Relaxed structures: Mo3Cr

In Mo3Cr, every Mo atom was replaced by Ta or W. Each began in the structure of Mo3Cr, and the atoms and the lattice relaxed within its symmetry.

Mo3Cr (Pm-3n), relaxed in LDA (Quantum ESPRESSO):
{"group": "Pm-3n", "cell": {"a": 4.846}, "sites": [["Cr", "2a", 0, 0, 0], ["Mo", "6c", 0, 0.5, 0.25]]}

Mo3Cr (Pm-3n), relaxed in rMS-RPBEl (VASP):
{"group": "Pm-3n", "cell": {"a": 4.903}, "sites": [["Cr", "2a", 0, 0, 0], ["Mo", "6c", 0, 0.5, 0.25]]}

Mo3Cr (Pm-3n), relaxed in LAK (VASP):
{"group": "Pm-3n", "cell": {"a": 4.973}, "sites": [["Cr", "2a", 0, 0, 0], ["Mo", "6c", 0, 0.5, 0.25]]}

Ta3Cr (Pm-3n), spin-polarized, relaxed in r2SCAN (VASP):
{"group": "Pm-3n", "cell": {"a": 5.154}, "sites": [["Cr", "2a", 0, 0, 0], ["Ta", "6c", 0, 0.5, 0.25]]}

Ta3Cr (Pm-3n), spin-polarized, relaxed in PBEsol (VASP):
{"group": "Pm-3n", "cell": {"a": 5.088}, "sites": [["Cr", "2a", 0, 0, 0], ["Ta", "6c", 0, 0.5, 0.25]]}

Ta3Cr (Pm-3n), spin-polarized, relaxed in LDA (Quantum ESPRESSO) (doubtful):
{"group": "Pm-3n", "cell": {"a": 5.037}, "sites": [["Cr", "2a", 0, 0, 0], ["Ta", "6c", 0, 0.5, 0.25]]}

Ta3Cr (Pm-3n), spin-polarized, relaxed in rMS-RPBEl (VASP):
{"group": "Pm-3n", "cell": {"a": 5.125}, "sites": [["Cr", "2a", 0, 0, 0], ["Ta", "6c", 0, 0.5, 0.25]]}

W3Cr (Pm-3n), relaxed in r2SCAN (VASP):
{"group": "Pm-3n", "cell": {"a": 4.935}, "sites": [["Cr", "2a", 0, 0, 0], ["W", "6c", 0, 0.5, 0.25]]}

W3Cr (Pm-3n), relaxed in PBEsol (VASP):
{"group": "Pm-3n", "cell": {"a": 4.914}, "sites": [["Cr", "2a", 0, 0, 0], ["W", "6c", 0, 0.5, 0.25]]}

W3Cr (Pm-3n), relaxed in LDA (Quantum ESPRESSO):
{"group": "Pm-3n", "cell": {"a": 4.883}, "sites": [["Cr", "2a", 0, 0, 0], ["W", "6c", 0, 0.5, 0.25]]}

W3Cr (Pm-3n), relaxed in rMS-RPBEl (VASP):
{"group": "Pm-3n", "cell": {"a": 4.924}, "sites": [["Cr", "2a", 0, 0, 0], ["W", "6c", 0, 0.5, 0.25]]}

W3Cr (Pm-3n), relaxed in LAK (VASP):
{"group": "Pm-3n", "cell": {"a": 4.956}, "sites": [["Cr", "2a", 0, 0, 0], ["W", "6c", 0, 0.5, 0.25]]}

Ta3Cr (Pm-3n), held on the lattice of Mo3Cr, spin-polarized, relaxed in r2SCAN (VASP):
{"group": "Pm-3n", "cell": {"a": 4.909}, "sites": [["Cr", "2a", 0, 0, 0], ["Ta", "6c", 0, 0.5, 0.25]]}

Ta3Cr (Pm-3n), held on the lattice of Mo3Cr, spin-polarized, relaxed in PBEsol (VASP):
{"group": "Pm-3n", "cell": {"a": 4.88}, "sites": [["Cr", "2a", 0, 0, 0], ["Ta", "6c", 0, 0.5, 0.25]]}

Ta3Cr (Pm-3n), held on the lattice of Mo3Cr, spin-polarized, relaxed in LDA (Quantum ESPRESSO):
{"group": "Pm-3n", "cell": {"a": 4.846}, "sites": [["Cr", "2a", 0, 0, 0], ["Ta", "6c", 0, 0.5, 0.25]]}

Ta3Cr (Pm-3n), held on the lattice of Mo3Cr, spin-polarized, relaxed in rMS-RPBEl (VASP):
{"group": "Pm-3n", "cell": {"a": 4.903}, "sites": [["Cr", "2a", 0, 0, 0], ["Ta", "6c", 0, 0.5, 0.25]]}
